Relaxed structures: HfZr2CN2

In HfZr2CN2, one Hf atom in 5 was replaced by Ti, Mo or W. All runs used one cell of 30 atoms, in which the atoms and the lattice relaxed.

Ti substituting for Hf in HfZr2CN2 (I4mm), 1 in 5, relaxed in PBE (VASP):
{"group": "I4", "cell": {"a": 7.266, "c": 13.849}, "sites": [["C", "2a", 0, 0, 0.2044], ["C", "8c", 0.1, 0.2998, 0.7019], ["Hf", "8c", 0.1059, 0.3023, 0.8646], ["N", "2a", 0, 0, 0.5282], ["N", "2a", 0, 0, 0.8691], ["N", "8c", 0.1001, 0.2999, 0.0293], ["N", "8c", 0.1005, 0.3004, 0.3685], ["Ti", "2a", 0, 0, 0.3601], ["Zr", "2a", 0, 0, 0.0367], ["Zr", "2a", 0, 0, 0.7009], ["Zr", "8c", 0.0986, 0.2978, 0.5353], ["Zr", "8c", 0.0997, 0.2994, 0.2006]]}

Mo substituting for Hf in HfZr2CN2 (I4mm), 1 in 5, relaxed in PBE (VASP):
{"group": "I4", "cell": {"a": 7.268, "c": 13.851}, "sites": [["C", "2a", 0, 0, 0.1996], ["C", "8c", 0.0998, 0.2997, 0.7021], ["Hf", "8c", 0.1111, 0.3038, 0.8647], ["Mo", "2a", 0, 0, 0.3565], ["N", "2a", 0, 0, 0.5307], ["N", "2a", 0, 0, 0.8697], ["N", "8c", 0.1007, 0.301, 0.0296], ["N", "8c", 0.102, 0.3055, 0.368], ["Zr", "2a", 0, 0, 0.0372], ["Zr", "2a", 0, 0, 0.7016], ["Zr", "8c", 0.099, 0.2981, 0.5356], ["Zr", "8c", 0.0995, 0.2997, 0.2011]]}

W substituting for Hf in HfZr2CN2 (I4mm), 1 in 5, relaxed in PBE (VASP):
{"group": "I4", "cell": {"a": 7.265, "c": 13.851}, "sites": [["C", "2a", 0, 0, 0.2022], ["C", "8c", 0.0996, 0.2996, 0.7022], ["Hf", "8c", 0.1102, 0.3036, 0.8646], ["N", "2a", 0, 0, 0.5282], ["N", "2a", 0, 0, 0.8697], ["N", "8c", 0.1006, 0.3013, 0.0294], ["N", "8c", 0.1013, 0.3015, 0.3682], ["W", "2a", 0, 0, 0.3559], ["Zr", "2a", 0, 0, 0.0381], ["Zr", "2a", 0, 0, 0.7012], ["Zr", "8c", 0.0996, 0.2989, 0.5361], ["Zr", "8c", 0.0999, 0.3001, 0.2007]]}
